Relaxed structures: SnSb7

A uniaxial stress strained SnSb7 along [11-20]. Positive strain is tensile. The atoms and the rest of the lattice relaxed, so that the only stress is the imposed one.

SnSb7 (R3m), relaxed in SCAN (VASP):
{"group": "R3m", "cell": {"a": 8.661, "c": 10.87}, "sites": [["Sb", "3a", 0, 0, 0.2601], ["Sb", "9b", 0.0002, 0.5001, 0.2586], ["Sb", "9b", 0.003, 0.5015, 0.7395], ["Sn", "3a", 0, 0, 0.7456]]}

SnSb7 (R3m), -0.5% uniaxial strain along [11-20], relaxed in PBE (VASP):
{"group": "Cm", "cell": {"a": 9.273, "b": 8.625, "c": 6.343, "beta": 95.1}, "sites": [["Sb", "2a", 0.228, 0, 0.2671], ["Sb", "2a", 0.2651, 0, 0.7346], ["Sb", "2a", 0.2657, 0.5, 0.7298], ["Sb", "4b", 0.0175, 0.2525, 0.2343], ["Sb", "4b", 0.4809, 0.2524, 0.772], ["Sn", "2a", 0.2445, 0.5, 0.2559]]}

SnSb7 (R3m), -0.5% uniaxial strain along [11-20], relaxed in LDA (CP2K):
{"group": "Cm", "cell": {"a": 8.942, "b": 8.479, "c": 6.173, "beta": 93.62}, "sites": [["Sb", "2a", 0.2312, 0, 0.2633], ["Sb", "2a", 0.2637, 0.5, 0.7329], ["Sb", "2a", 0.2639, 0, 0.7358], ["Sb", "4b", 0.0149, 0.2518, 0.2364], ["Sb", "4b", 0.4844, 0.2526, 0.7688], ["Sn", "2a", 0.2428, 0.5, 0.2576]]}

SnSb7 (R3m), +0.5% uniaxial strain along [11-20], relaxed in PBE (VASP):
{"group": "Cm", "cell": {"a": 9.221, "b": 8.712, "c": 6.332, "beta": 95.04}, "sites": [["Sb", "2a", 0.2286, 0, 0.2662], ["Sb", "2a", 0.2654, 0, 0.7349], ["Sb", "2a", 0.2656, 0.5, 0.7311], ["Sb", "4b", 0.0177, 0.2514, 0.2345], ["Sb", "4b", 0.4807, 0.2527, 0.7714], ["Sn", "2a", 0.2437, 0.5, 0.2559]]}

SnSb7 (R3m), +0.5% uniaxial strain along [11-20], relaxed in LDA (CP2K):
{"group": "Cm", "cell": {"a": 8.89, "b": 8.564, "c": 6.159, "beta": 93.54}, "sites": [["Sb", "2a", 0.2318, 0, 0.2625], ["Sb", "2a", 0.2633, 0.5, 0.7344], ["Sb", "2a", 0.2643, 0, 0.7362], ["Sb", "4b", 0.015, 0.2511, 0.2367], ["Sb", "4b", 0.4842, 0.2529, 0.7681], ["Sn", "2a", 0.2422, 0.5, 0.2572]]}

SnSb7 (R3m), +1% uniaxial strain along [11-20], relaxed in PBE (VASP):
{"group": "Cm", "cell": {"a": 9.187, "b": 8.755, "c": 6.322, "beta": 94.92}, "sites": [["Sb", "2a", 0.229, 0, 0.2656], ["Sb", "2a", 0.2654, 0.5, 0.732], ["Sb", "2a", 0.2655, 0, 0.7352], ["Sb", "4b", 0.0176, 0.2509, 0.2347], ["Sb", "4b", 0.4807, 0.2528, 0.771], ["Sn", "2a", 0.2435, 0.5, 0.2556]]}

SnSb7 (R3m), +1% uniaxial strain along [11-20], relaxed in SCAN (VASP):
{"group": "Cm", "cell": {"a": 8.714, "b": 8.747, "c": 6.18, "beta": 91.05}, "sites": [["Sb", "2a", 0.2409, 0, 0.2579], ["Sb", "2a", 0.2568, 0.5, 0.7416], ["Sb", "2a", 0.2591, 0, 0.7392], ["Sb", "4b", 0.0071, 0.2486, 0.2408], ["Sb", "4b", 0.4917, 0.2524, 0.7621], ["Sn", "2a", 0.2456, 0.5, 0.2555]]}

SnSb7 (R3m), +1% uniaxial strain along [11-20], relaxed in LDA (CP2K):
{"group": "Cm", "cell": {"a": 8.863, "b": 8.606, "c": 6.154, "beta": 93.54}, "sites": [["Sb", "2a", 0.2321, 0, 0.2623], ["Sb", "2a", 0.2631, 0.5, 0.735], ["Sb", "2a", 0.2645, 0, 0.7364], ["Sb", "4b", 0.0151, 0.2508, 0.2368], ["Sb", "4b", 0.4841, 0.2531, 0.7678], ["Sn", "2a", 0.2422, 0.5, 0.257]]}

SnSb7 (R3m), +1% uniaxial strain along [11-20], other dimensions held, relaxed in PBE (VASP):
{"group": "Cm", "cell": {"a": 9.247, "b": 8.755, "c": 6.337, "beta": 95.08}, "sites": [["Sb", "2a", 0.2281, 0, 0.266], ["Sb", "2a", 0.2661, 0, 0.735], ["Sb", "2a", 0.2665, 0.5, 0.7318], ["Sb", "4b", 0.0182, 0.251, 0.2343], ["Sb", "4b", 0.4801, 0.2526, 0.7714], ["Sn", "2a", 0.2425, 0.5, 0.2557]]}

SnSb7 (R3m), +1% uniaxial strain along [11-20], other dimensions held, relaxed in LDA (CP2K):
{"group": "Cm", "cell": {"a": 8.916, "b": 8.606, "c": 6.167, "beta": 93.59}, "sites": [["Sb", "2a", 0.2312, 0, 0.2624], ["Sb", "2a", 0.2641, 0.5, 0.735], ["Sb", "2a", 0.2649, 0, 0.7364], ["Sb", "4b", 0.0157, 0.2509, 0.2366], ["Sb", "4b", 0.4834, 0.2529, 0.768], ["Sn", "2a", 0.2415, 0.5, 0.2571]]}
